Relaxed structures: Ni2Al5

Films of Ni2Al5 with (100) faces were cut to different thicknesses. Each has the bulk's composition, and bare surfaces. The in-plane lattice was held at the bulk's, and all atoms relaxed.

The (100) surface of Ni2Al5 (C2/m), 4.4 Å film, relaxed in PBEsol (VASP):
7
Lattice="3.8643 0 0 0 5.6132 0 0 0 16.4284" pbc="T T F"
Al 1.932 3.868 6.516
Al 1.932 1.08 7.186
Ni 0 2.702 7.291
Al 0 4.793 8.214
Ni 0 1.271 9.137
Al 1.932 2.893 9.242
Al 1.932 0.104 9.912

The (100) surface of Ni2Al5 (C2/m), 13.3 Å film, relaxed in PBEsol (VASP):
21
Lattice="3.8643 0 0 0 5.6132 0 0 0 25.3231" pbc="T T F"
Al 1.932 3.904 6.548
Al 1.932 1.17 7.043
Ni 0 2.731 7.391
Al 0 5.014 8.079
Al 1.932 2.893 9.114
Ni 0 1.37 9.493
Al 1.932 5.557 9.877
Al 0 3.281 10.956
Ni 1.932 1.819 11.523
Al 0 0.249 11.759
Al 1.932 3.973 12.662
Al 0 2.083 13.564
Ni 1.932 0.514 13.8
Al 0 4.665 14.367
Al 1.932 2.388 15.446
Ni 0 0.963 15.83
Al 1.932 5.052 16.209
Al 0 2.931 17.244
Ni 0 5.214 17.933
Al 1.932 1.162 18.28
Al 1.932 4.042 18.775
